MgGa2 (I4/mmm)

The starting structure is a calculated one from the Alexandria database (agm001851523).

We optimised the atoms and lattice with plane-wave r2SCAN in our DFT code, keeping the symmetry. For comparison we relaxed it with PBEsol (our DFT code), the machine-learned potential PET-OMat-S and GAM (VASP).

Computing times, on virtual CPUs of a shared AMD EPYC server
Method | k-points | One run
r2SCAN (our DFT code) | 13×13×13 | 37 s on 1 CPU
r2SCAN (VASP) | 13×13×13 | not given
PBEsol (our DFT code) | 13×13×13 | 23 s on 1 CPU
GAM (VASP) | 13×13×13 | not given
r2SCAN+SOC (our DFT code) | 13×13×13 | 57 s on 1 CPU
HSE06 (our DFT code) | 12×12×12 | 74 s on 8 CPUs
PET-OMat-S | n/a | under 1 s on 1 CPU
One run is the wall time to compute the 3-atom cell from scratch, at fixed geometry with those k-points, plus any analysis of its bands, orbitals and charges, which differs between methods.

The Fermi velocity is from interpolated bands, which at times puts it 10 to 20% too low. GAM is a nonseparable gradient functional of the Minnesota family, made for molecules, including those with transition metals. The density of states is a broadened average over interpolated bands, and can be 20% or more from the value at the Fermi level itself.

data_MgGa2
_symmetry_space_group_name_H-M 'I4/mmm'
_symmetry_Int_Tables_number 139
_cell_length_a 3.064
_cell_length_b 3.064
_cell_length_c 11.745
_cell_angle_alpha 90
_cell_angle_beta 90
_cell_angle_gamma 90
loop_
_atom_site_label
_atom_site_fract_x
_atom_site_fract_y
_atom_site_fract_z
Mg1 0 0 0
Ga1 0 0 0.3274

Property | Method and value
Formation energy (eV/atom) | r2SCAN gives −0.016, PBEsol gives −0.077, PET-OMat-S gives −0.070, GAM gives −0.168
Volume per atom (Å³) | r2SCAN gives 18.38, PBEsol gives 18.43, PET-OMat-S gives 19.33, GAM gives 18.63
Bulk modulus (GPa) | PBEsol gives 50, PET-OMat-S gives 41, GAM gives 50
Density of states at E_F (states/eV per atom) | r2SCAN gives 0.36, PBEsol gives 0.39, GAM gives 0.37
Shear modulus (GPa) | PET-OMat-S gives 5, GAM gives 24
Debye temperature from elasticity (K) | PET-OMat-S gives 129, GAM gives 279
Highest phonon at Γ (cm⁻¹) | PBEsol gives 200, PET-OMat-S gives 181, GAM gives 236
Mean Fermi velocity (10⁵ m/s) | r2SCAN gives 12.0, PBEsol gives 11.3, GAM gives 12.6

It has no band gap in r2SCAN. It has none in HSE06 either.

At 0 K, PBEsol finds no imaginary vibration at the zone centre.